Crystal record: Cs2KRuC6N6 (Fm-3m)

This crystal was built from Cs2LiFeC6N6 (Fm-3m) by replacing Fe by Ru, then replacing Li by K.

Structure relaxed by PBEsol in the program VASP. Also run on that structure: SCAN+rVV10 (VASP). Relaxed separately: the machine-learned potential SevenNet-0 and r2SCAN (VASP).

Computing times, on virtual CPUs of a shared Intel Xeon server
Method | k-points | One run
PBEsol (VASP) | 5×5×5 | not given
SCAN+rVV10 (VASP) | 5×5×5 | not given
r2SCAN (VASP) | 5×5×5 | not given
SevenNet-0 | n/a | under 1 s on 1 CPU
PBEsol+DMFT (w2dynamics) | 6×6×6 | 37 min on 8 CPUs
One run is the wall time to compute the 16-atom cell from scratch, at fixed geometry with those k-points, plus any analysis of its bands, orbitals and charges, which differs between methods. DMFT's k-points and times are for primitive cells, which can have fewer atoms, and one run covers its bands and all the iterations of its loop.

A machine-learned potential finds that this structure, once disturbed, distorts and gains at least 39 meV per atom. The formation energy's elemental references include diamond-cubic C. SCAN+rVV10 is the meta-GGA SCAN with nonlocal correlation for dispersion forces. The density of states is a broadened average over interpolated bands, and can be 20% or more from the value at the Fermi level itself. The spins were started parallel, and another order may lie lower.

data_Cs2KRuC6N6
_symmetry_space_group_name_H-M 'Fm-3m'
_symmetry_Int_Tables_number 225
_cell_length_a 11.775
_cell_length_b 11.775
_cell_length_c 11.775
_cell_angle_alpha 90
_cell_angle_beta 90
_cell_angle_gamma 90
loop_
_atom_site_label
_atom_site_fract_x
_atom_site_fract_y
_atom_site_fract_z
K1 0 0 0
C1 0 0 0.3296
N1 0 0 0.2297
Ru1 0 0 0.5
Cs1 0.25 0.25 0.25

At 0 K, SevenNet-0 finds it unstable, with imaginary vibration at the zone centre (down to 73i cm⁻¹).

Formation energy (eV/atom): PBEsol gives −0.060, SevenNet-0 gives −0.267, r2SCAN gives −0.204
Spin moment per atom (μB): PBEsol gives 0.06, SCAN+rVV10 gives 0.06, r2SCAN gives 0.06
Volume per atom (Å³): PBEsol gives 25.51, SevenNet-0 gives 26.05, r2SCAN gives 25.71
Density of states within 0.4 eV of E_F (states/eV per atom): PBEsol gives 0.36, SCAN+rVV10 gives 0.28, r2SCAN gives 0.28

It has no band gap in PBEsol, and the states at the Fermi level are mainly Ru d and N p. The hybrid HSE06 in the program VASP has no result, as it failed a test of convergence. Dynamical mean-field theory (PBEsol+DMFT in w2dynamics; U = 4.8 eV and J = 0.62 eV on Ru d; a static U of 6 eV on N p) describes the paramagnet at 600 K. Such results depend on U and J, and a gap is typically 0.6 eV off. The paramagnet is an insulator, whose states are 57% Ru d just below the gap and 65% just above. It has a gap of about 0.5 eV and unscreened d moments of up to 0.8 μB.